Crystal record: Ti4NbN5 (I4/m)

The starting structure is that of TiN (Fm-3m), with 1/5 of the Ti replaced by Nb in one ordered arrangement.

Method
We optimised the atoms and lattice with plane-wave r2SCAN in VASP, keeping the symmetry. For comparison we relaxed it with PBE (VASP) and the machine-learned potential PET-OMat-S.

Computing times, on virtual CPUs of a shared server
Method | k-points | One run
r2SCAN (VASP) | 8×8×8 | not given
r2SCAN (GPAW) | 8×8×8 | 7.7 min on 8 CPUs
PBE (VASP) | 8×8×8 | not given
PET-OMat-S | n/a | under 1 s on 1 CPU
One run is the wall time to compute the 10-atom cell from scratch, at fixed geometry with those k-points, plus any analysis of its bands, orbitals and charges, which differs between methods.

The density of states is a broadened average over interpolated bands, and can be 20% or more from the value at the Fermi level itself.

Structure
The crystal is tetragonal (I4/m). Its primitive cell in extended XYZ format, in Å:
10
Lattice="3.3806 -3.3806 -2.1409 -3.3806 3.3806 -2.1409 3.3806 3.3806 2.1409" pbc="T T T"
N 0.704 4.681 0
N 1.3 2.677 -2.141
N 2.081 0.704 0
N 2.677 -1.3 -2.141
N 0 0 -2.141
Ti 2.058 0.713 -2.141
Ti -0.713 2.058 -2.141
Ti 4.093 1.322 0
Ti 1.322 2.668 0
Nb 0 0 0

Properties
Property | r2SCAN | PBE | PET-OMat-S
Formation energy (eV/atom) | −1.820 | −1.597 | −1.613
Volume per atom (Å³) | 9.79 | 9.85 | 9.92
Bulk modulus (GPa) | n/a | n/a | 277
Density of states at E_F (states/eV per atom) | 0.36 | 0.40 | n/a

It has no band gap in r2SCAN, and the states at the Fermi level are mainly Ti d. The tight-binding model GFN1-xTB disagrees on the volume per atom, giving 8.55 Å³.

Stability
At 0 K, PET-OMat-S finds no imaginary vibration in a supercell of 80 atoms.